Trigonal Ca3CoCrO6 from first principles

The starting structure is that of Ca3Co2O6 (R-3c), with the Co on one of its sites replaced by Cr.

VASP relaxed the atoms and the lattice in PBE+U, with PBE PAW potentials (O, Ca_pv, Cr_pv, Co), a 520 eV cutoff, Gaussian smearing of 0.05 eV, U = 3.7 eV on Cr d, U = 3.32 eV on Co d and 4×4×4 k-points along the computed cell's own vectors. r2SCAN was run once at that geometry, with no U, from the same starting spins. Its potential for Cr has the 3p shell in the core. The spins are collinear and spin–orbit coupling is left out, so no moment has an orbital part. An atom's moment is the part within a sphere round it, so the atoms' moments needn't add up to the cell's. In a test, such moments on V to Ni lay typically 0.2 to 0.4 μB from measured ordered moments. In a test, a search of spin orders like the one below ended with antiparallel spins for three in four known antiferromagnets, and with parallel ones for seven in eight ferromagnets.

Computing times, on virtual CPUs of a shared server
Method | k-points | Work | Runs | Total CPU time
PBE+U (VASP) | 4×4×4 | 1 cell of 22 atoms, relaxed | 14 | 4.6 h
r2SCAN (VASP) | 4×4×4 | 1 cell of 22 atoms, fixed geometry | 1 | 44 min
A total includes any relaxation, mostly from another method's geometry, and further runs for band edges, spin states, other properties or references, whose cells and meshes can differ.

The PBE+U formation energy is against the pure elements, each relaxed by the same method but with no U on Cr or Co. It includes the fitted corrections of Wang et al. (2021) that the Materials Project uses: −0.687 eV for each O, −1.999 eV for each Cr and −1.638 eV for each Co. In a test on known compounds, such values lay typically 0.05 eV per atom from measured enthalpies, and over 0.18 in one case of ten. It doesn't show whether the crystal is stable against other compounds.

The crystal is trigonal (R-3c). Its 22-atom cell in JSON:
{"lattice_angstrom": [[4.6242, 2.6698, 3.5442], [-4.6242, 2.6698, 3.5442], [0.0, -5.3396, 3.5442]], "species": ["O", "O", "O", "O", "O", "O", "O", "O", "O", "O", "O", "O", "Ca", "Ca", "Ca", "Ca", "Ca", "Ca", "Cr", "Cr", "Co", "Co"], "fractional": [[0.7935, 0.461, 0.599], [0.599, 0.7935, 0.461], [0.461, 0.599, 0.7935], [0.039, 0.7065, 0.901], [0.901, 0.039, 0.7065], [0.7065, 0.901, 0.039], [0.2065, 0.539, 0.401], [0.401, 0.2065, 0.539], [0.539, 0.401, 0.2065], [0.961, 0.2935, 0.099], [0.2935, 0.099, 0.961], [0.099, 0.961, 0.2935], [0.6137, 0.25, 0.8863], [0.25, 0.8863, 0.6137], [0.8863, 0.6137, 0.25], [0.3863, 0.75, 0.1137], [0.1137, 0.3863, 0.75], [0.75, 0.1137, 0.3863], [0.0, 0.0, 0.0], [0.5, 0.5, 0.5], [0.25, 0.25, 0.25], [0.75, 0.75, 0.75]]}

Spin moments in μB, in the same order of atoms:
PBE+U: 0.14 0.14 0.14 0.14 0.14 0.14 0.14 0.14 0.14 0.14 0.14 0.14 0.02 0.02 0.02 0.02 0.02 0.02 −2.85 −2.85 2.93 2.93
r2SCAN: 0.13 0.13 0.13 0.13 0.13 0.13 0.13 0.13 0.13 0.13 0.13 0.13 0.01 0.01 0.01 0.01 0.01 0.01 −2.65 −2.65 2.85 2.85

Property | Method and value
Net spin moment of the 22-atom cell | PBE+U gives 2.00 μB, r2SCAN gives 1.99 μB
Formation energy | PBE+U gives −2.625 eV/atom
Volume | PBE+U gives 11.93 Å³ per atom

In PBE+U the state given has antiparallel spins that don't cancel, and a gap at the computed k-points. Its spins started with sizes of 4 μB on Cr and 4 μB on Co. The crystal was first relaxed from a start with parallel spins, and two other patterns of signs were then tried at that geometry. The lower lay 49 meV per atom of Co or Cr below the first state, so it was relaxed in its turn and is the one given. The first had parallel spins, with a net moment of 14.00 μB for this cell. An order that wasn't tried may lie lower. The relaxation kept the symmetry of the atoms and their starting spins. Any distortions of under 0.02 Å were then averaged out.